Monoclinic Al6N3As2Sb from first principles

This crystal was derived from Ga6N3As2Sb (Cm; itself made from GaAs by substitution) by replacing Ga by Al.

r2SCAN: meta-GGA DFT (VASP), gave the structure
PBEsol: plane-wave DFT (VASP), relaxed for itself
PET-MAD-S 1.6: machine-learned potential, relaxed for itself

Computing times, on virtual CPUs of a shared Intel Xeon server
Method | k-points | One run
r2SCAN (VASP) | 8×8×8 | 3.4 min on 8 CPUs
PBEsol (VASP) | 8×8×8 | 3 min on 4 CPUs
PET-MAD-S 1.6 | n/a | under 1 s on 1 CPU
One run is the wall time to compute the 12-atom cell from scratch, at fixed geometry with those k-points, plus any analysis of its bands, orbitals and charges, which differs between methods.

The density of states is a broadened average over interpolated bands, and can be 20% or more from the value at the Fermi level itself.

Formation energy (eV/atom): r2SCAN gives −0.677, PBEsol gives −0.566, PET-MAD-S 1.6 gives −0.658
Volume per atom (Å³): r2SCAN gives 16.37, PBEsol gives 16.32, PET-MAD-S 1.6 gives 16.36
Bulk modulus (GPa): PET-MAD-S 1.6 gives 106
Density of states within 0.4 eV of E_F (states/eV per atom): r2SCAN gives 0.11, PBEsol gives 0.13

It has no band gap in r2SCAN. With 11×11×11 k-points in place of 8×8×8, r2SCAN gives a density of states within 0.4 eV of E_F of 0.13 states/eV per atom.

At 0 K, PET-MAD-S 1.6 finds no imaginary vibration in a supercell of 24 atoms.

The crystal is monoclinic (Cm). Its primitive cell in extended XYZ format, in Å:
12
Lattice="0 -3.5268 0 -5.9683 1.7634 -0.0408 -1.692 1.7634 -9.3448" pbc="T T T"
N -3.666 -1.763 -0.688
N -1.181 0 -1.984
N -1.71 -1.763 -4.738
Al -5.689 -1.763 -0.559
Al -0.922 -1.763 -2.95
Al -3.564 -1.763 -4.541
Al -1.434 0 -5.709
Al -4.461 0 -8.411
Al -3.051 0 -1.414
As -4.493 0 -3.312
As -2.066 0 -8.311
Sb -4.994 1.763 -6.637